Relaxed structures: WPt2Cu

In WPt2Cu, every Pt atom was replaced by Al, Ru or Ag. Each began in the structure of WPt2Cu, and the atoms and the lattice relaxed within its symmetry.

WPt2Cu (P4/mmm), relaxed in PBEsol (our DFT code):
{"group": "P4/mmm", "cell": {"a": 2.765, "c": 7.416}, "sites": [["Cu", "1b", 0, 0, 0.5], ["Pt", "2h", 0.5, 0.5, 0.2566], ["W", "1a", 0, 0, 0]]}

WPt2Cu (P4/mmm), relaxed in mBEEF (VASP):
{"group": "P4/mmm", "cell": {"a": 2.733, "c": 7.45}, "sites": [["Cu", "1b", 0, 0, 0.5], ["Pt", "2h", 0.5, 0.5, 0.255], ["W", "1a", 0, 0, 0]]}

WAl2Cu (P4/mmm), unstable to distortion according to a learned potential, relaxed in mBEEF (VASP):
{"group": "P4/mmm", "cell": {"a": 2.716, "c": 7.503}, "sites": [["Al", "2h", 0.5, 0.5, 0.2689], ["Cu", "1b", 0, 0, 0.5], ["W", "1a", 0, 0, 0]]}

WRu2Cu (P4/mmm), unstable to distortion according to a learned potential, relaxed in r2SCAN (our DFT code):
{"group": "P4/mmm", "cell": {"a": 2.774, "c": 7.149}, "sites": [["Cu", "1b", 0, 0, 0.5], ["Ru", "2h", 0.5, 0.5, 0.2594], ["W", "1a", 0, 0, 0]]}

WRu2Cu (P4/mmm), unstable to distortion according to a learned potential, relaxed in mBEEF (VASP):
{"group": "P4/mmm", "cell": {"a": 2.752, "c": 7.13}, "sites": [["Cu", "1b", 0, 0, 0.5], ["Ru", "2h", 0.5, 0.5, 0.2577], ["W", "1a", 0, 0, 0]]}

WRu2Cu (P4/mmm), unstable to distortion according to a learned potential, relaxed in LDA (SIESTA):
{"group": "P4/mmm", "cell": {"a": 2.745, "c": 7.081}, "sites": [["Cu", "1b", 0, 0, 0.5], ["Ru", "2h", 0.5, 0.5, 0.2604], ["W", "1a", 0, 0, 0]]}

WAg2Cu (P4/mmm), relaxed in mBEEF (VASP):
{"group": "P4/mmm", "cell": {"a": 2.692, "c": 8.294}, "sites": [["Ag", "2h", 0.5, 0.5, 0.265], ["Cu", "1b", 0, 0, 0.5], ["W", "1a", 0, 0, 0]]}

WRu2Cu (P4/mmm), held on the lattice of WPt2Cu, relaxed in PBEsol (our DFT code):
{"group": "P4/mmm", "cell": {"a": 2.765, "c": 7.416}, "sites": [["Cu", "1b", 0, 0, 0.5], ["Ru", "2h", 0.5, 0.5, 0.2548], ["W", "1a", 0, 0, 0]]}

WRu2Cu (P4/mmm), held on the lattice of WPt2Cu, relaxed in r2SCAN (our DFT code):
{"group": "P4/mmm", "cell": {"a": 2.78, "c": 7.44}, "sites": [["Cu", "1b", 0, 0, 0.5], ["Ru", "2h", 0.5, 0.5, 0.2543], ["W", "1a", 0, 0, 0]]}

WRu2Cu (P4/mmm), held on the lattice of WPt2Cu, relaxed in mBEEF (VASP):
{"group": "P4/mmm", "cell": {"a": 2.732, "c": 7.451}, "sites": [["Cu", "1b", 0, 0, 0.5], ["Ru", "2h", 0.5, 0.5, 0.2531], ["W", "1a", 0, 0, 0]]}

WRu2Cu (P4/mmm), held on the lattice of WPt2Cu, relaxed in LDA (SIESTA):
{"group": "P4/mmm", "cell": {"a": 2.751, "c": 7.333}, "sites": [["Cu", "1b", 0, 0, 0.5], ["Ru", "2h", 0.5, 0.5, 0.2561], ["W", "1a", 0, 0, 0]]}
